Relaxed structures: InTe

In InTe, every Te atom was replaced by P or Se. Each began in the structure of InTe, and the atoms and the lattice relaxed within its symmetry.

InP (I4/mcm), unstable to distortion according to a learned potential, relaxed in PBE (CP2K):
{"group": "I4/mcm", "cell": {"a": 7.05, "c": 6.949}, "sites": [["In", "4a", 0, 0, 0.25], ["In", "4b", 0, 0.5, 0.25], ["P", "8h", 0.2011, 0.2989, 0.5]]}

InSe (I4/mcm), held on the lattice of InTe, relaxed in PBE (CP2K):
{"group": "I4/mcm", "cell": {"a": 8.663, "c": 7.269}, "sites": [["In", "4a", 0, 0, 0.25], ["In", "4b", 0, 0.5, 0.25], ["Se", "8h", 0.1617, 0.3383, 0.5]]}
